Crystal record: TlGaAl3O8 (Cm)

This crystal was derived from Ga2Al3O8 (C2/m) by replacing 50% of the Ga by In in an ordered pattern, then replacing In by Tl.

How was it computed?
We optimised the atoms and lattice with plane-wave r2SCAN in VASP, keeping the symmetry. For comparison we relaxed it with the machine-learned potential MACE-MPA-0.

Computing times, on virtual CPUs of a shared Intel Xeon server
Method | k-points | One run
r2SCAN (VASP) | 7×7×7 | 3.1 min on 6 CPUs
mBEEF (VASP) | 7×7×7 | 4.8 min on 4 CPUs
LAK (VASP) | 7×7×7 | 4.6 min on 4 CPUs
MACE-MPA-0 | n/a | under 1 s on 1 CPU
One run is the wall time to compute the 13-atom cell from scratch, at fixed geometry with those k-points, plus any analysis of its bands, orbitals and charges, which differs between methods.

The density of states is a broadened average over interpolated bands, and can be 20% or more from the value at the Fermi level itself. The k-mesh alone can make changes of about 3% in the density of states, so its trend here is hardly resolved. A review of the runs doubts the density of states, as the average over energy may be far from the value at the Fermi level itself, and can even change the other way.

Where are the atoms?
The crystal is monoclinic (Cm). Its primitive cell in extended XYZ format, in Å:
13
Lattice="5.2125 -2.8856 -0.0067 5.2125 2.8856 -0.0067 -1.9595 0 4.5618" pbc="T T T"
O -0.431 0 3.375
O 8.795 0 1.077
O 3.502 0 1.338
O 4.853 0 3.421
O 5.806 -1.499 1.204
O 2.726 1.688 3.31
O 2.726 -1.688 3.31
O 5.806 1.499 1.204
Al 0.043 0 0.05
Al 4.244 -1.396 2.267
Al 4.244 1.396 2.267
Tl 1.606 0 3.725
Ga 6.873 0 0.744

What is known of its stability?
At 0 K, MACE-MPA-0 finds no imaginary vibration in a supercell of 26 atoms.

What does the calculation predict?
Method | Formation energy (eV/atom) | Volume per atom (Å³) | Bulk modulus (GPa) | Density of states within 0.4 eV of E_F (states/eV per atom)
r2SCAN | −2.347 | 10.55 | n/a | 0.42
MACE-MPA-0 | −2.265 | 10.85 | 119 | n/a

It has no band gap in r2SCAN, and the states at the Fermi level are mainly O p. The hybrid HSE06 in the program VASP has no result, as it failed a test of convergence.